Relaxed structures: CdHgSSe

One point defect at a time was put into CdHgSSe: Se vacancy (next to 3 Cd and 1 Hg); Se vacancy (next to 1 Cd and 3 Hg). The perfect cell has 32 atoms. Its lattice was held, and the atoms relaxed.

CdHgSSe (Cm), relaxed in PBEsol:
{"group": "Cm", "cell": {"a": 27.716, "b": 4.229, "c": 7.317, "beta": 94.96}, "sites": [["Cd", "2a", 0.1226, 0, 0.3824], ["Cd", "2a", 0.2512, 0, 0.7481], ["Cd", "2a", 0.2533, 0.5, 0.2526], ["Cd", "2a", 0.4942, 0.5, 0.998], ["Hg", "2a", 0.0008, 0.5, 0.4988], ["Hg", "2a", 0.123, 0.5, 0.8695], ["Hg", "2a", 0.3762, 0, 0.1356], ["Hg", "2a", 0.3787, 0.5, 0.6151], ["S", "2a", 0.0933, 0.5, 0.5293], ["S", "2a", 0.3449, 0.5, 0.2811], ["S", "2a", 0.4684, 0, 0.158], ["S", "2a", 0.4707, 0.5, 0.6536], ["Se", "2a", 0.0897, 0, 0.0342], ["Se", "2a", 0.218, 0, 0.404], ["Se", "2a", 0.2188, 0.5, 0.9075], ["Se", "2a", 0.3461, 0, 0.782]]}

A neutral Se vacancy (next to 3 Cd and 1 Hg) in CdHgSSe (Cm), 32-atom cell, relaxed in PBEsol:
31
Lattice="-0.6383 4.229 7.2892 0.6383 4.229 -7.2892 -13.8579 -2.1145 -0.0119" pbc="T T T"
S -3.81 4.251 -5.212
Cd -10.244 2.096 -4.666
Se -7.515 2.175 -4.394
Hg -13.43 4.252 -3.597
S -10.91 4.237 -3.491
Hg -3.156 4.238 -2.715
S -0.641 4.238 -2.544
Cd -7.032 2.26 -1.803
Cd -7.066 6.173 -1.8
Se -4.362 2.171 -1.531
Se -4.398 6.286 -1.541
Hg -9.174 4.22 -1.175
Hg -10.648 0.002 -0.728
Se -7.867 -0.003 -0.708
Cd -0.025 4.267 -0.058
Se -11.222 2.402 0.014
Se -11.23 6.065 0.023
Cd -0.029 8.428 -0.041
Hg -3.382 2.08 0.961
Hg -3.513 6.369 0.977
S -0.86 2.125 1.118
S -0.981 6.339 1.12
Cd -6.936 0.008 1.741
S -4.424 4.208 2.086
Cd -6.861 4.224 2.434
Cd -10.877 2.14 2.613
Se -8.164 2.056 2.895
Hg -14.163 4.204 3.62
S -11.649 4.227 3.858
Hg -3.898 4.224 4.626
S -1.349 4.22 4.772

A neutral Se vacancy (next to 3 Cd and 1 Hg) in CdHgSSe (Cm), 32-atom cell, relaxed in r2SCAN:
31
Lattice="-0.641 4.2674 7.349 0.641 4.2674 -7.349 -13.9797 -2.1337 -0.0174" pbc="T T T"
S -3.865 4.296 -5.266
Cd -10.375 2.093 -4.699
Se -7.594 2.177 -4.452
Hg -13.506 4.288 -3.567
S -10.992 4.274 -3.539
Hg -3.17 4.286 -2.759
S -0.649 4.274 -2.56
Cd -7.011 2.115 -1.875
Se -4.36 2.178 -1.565
Se -4.405 6.355 -1.565
Hg -9.05 4.26 -1.213
Se -8.007 0 -0.677
Hg -10.932 0.006 -0.552
Se -11.36 2.445 0.019
Cd -0.052 4.301 -0.046
Se -11.366 6.104 0.028
Hg -3.384 2.083 0.959
Hg -3.557 6.427 1.002
S -0.87 2.144 1.144
S -1.012 6.399 1.127
Cd -7.011 0.01 1.764
S -4.484 4.236 2.075
Cd -6.943 4.262 2.357
Cd -11.015 2.181 2.64
Se -8.252 2.094 2.893
Hg -14.255 4.247 3.624
S -11.751 4.267 3.923
Hg -3.894 4.254 4.631
S -1.346 4.262 4.808
Cd -7.696 2.124 5.477
Cd -0.694 4.244 7.317

A neutral Se vacancy (next to 1 Cd and 3 Hg) in CdHgSSe (Cm), 32-atom cell, relaxed in PBEsol:
31
Lattice="-0.6383 4.229 7.2892 0.6383 4.229 -7.2892 -13.8579 -2.1145 -0.0119" pbc="T T T"
S -3.859 4.161 -5.175
Cd -10.08 2.143 -4.533
Se -7.398 2.129 -4.482
Hg 0.303 2.131 -3.52
Hg 0.15 6.343 -3.46
S -11.095 4.22 -3.444
Hg -3.413 3.266 -2.693
S -0.881 4.152 -2.454
Cd -6.265 2.138 -2.1
Se -3.988 6.408 -1.814
Hg -10.224 0.062 -1.014
Hg -10.238 4.204 -1.011
Se -7.548 0.143 -0.855
Se -7.548 4.148 -0.87
Cd -0.1 -0.007 0.012
Cd -0.202 4.217 0.009
Se -11.391 2.122 0.184
Se -11.281 6.367 0.167
Hg -3.45 6.426 0.738
S -0.991 2.095 1.234
S -0.937 6.352 1.204
Cd -7.008 0.063 1.714
Hg -3.472 2.15 1.733
Cd -6.995 4.199 1.7
S -4.481 4.371 2.062
Cd -10.764 2.094 2.752
Se -8.105 2.135 2.892
S -11.636 4.245 3.82
S -1.431 4.289 4.847
Hg -4.135 4.697 4.753
Cd -7.246 2.151 5.397
